Crystal record: Cu2CdSnSeTe3 (Cm)

The starting structure is a calculated one from the Open Quantum Materials Database.

Structure relaxed by r2SCAN in our DFT code. Relaxed separately: PBEsol (our DFT code) and the machine-learned potential MACE-MPA-0.

Computing times, on virtual CPUs of a shared AMD EPYC server
Method | k-points | One run
r2SCAN (our DFT code) | 6×6×6 | 2.7 min on 2 CPUs
r2SCAN (VASP) | 6×6×6 | not given
PBEsol (our DFT code) | 6×6×6 | 2.4 min on 1 CPU
r2SCAN+rVV10 (our DFT code) | 6×6×6 | 82 s on 2 CPUs
TASK (VASP) | 6×6×6 | not given
HSE06 (VASP) | 2×2×2 | not given
MACE-MPA-0 | n/a | under 1 s on 1 CPU
One run is the wall time to compute the 8-atom cell from scratch, at fixed geometry with those k-points, plus any analysis of its bands, orbitals and charges, which differs between methods. Semilocal runs correct the energies, forces and stresses of HSE06 (VASP) for a coarse k-mesh, and a single run's time leaves them out.

The density of states is a broadened average over interpolated bands, and can be 20% or more from the value at the Fermi level itself.

{"space_group": "Cm (No. 8)", "abc_angstrom": [8.698, 8.711, 7.445], "angles": [90, 125.35, 90], "sites": [["Cu", "4b", 0.4995, 0.2626, 0.0008], ["Se", "2a", 0.1031, 0, 0.2122], ["Cd", "2a", 0.4815, 0, 0.4793], ["Sn", "2a", 0.004, 0, 0.4842], ["Te", "2a", 0.6092, 0, 0.2039], ["Te", "4b", 0.1373, 0.2486, 0.774]]}

Cd has 1 Se at 2.69 and 3 Te at 2.83 to 2.84 Å; Cu has 1 Se at 2.43 and 3 Te at 2.58 to 2.60 Å; Sn has 1 Se at 2.62 and 3 Te at 2.79 to 2.80 Å.

At 0 K, PBEsol finds no imaginary vibration at the zone centre.

Formation energy (eV/atom): r2SCAN gives −0.309, PBEsol gives −0.202, MACE-MPA-0 gives −0.277
Bulk modulus (GPa): PBEsol gives 54, MACE-MPA-0 gives 43
Density of states within 0.4 eV of E_F (states/eV per atom): PBEsol gives 0.14
Shear modulus (GPa): PBEsol gives 20, MACE-MPA-0 gives 16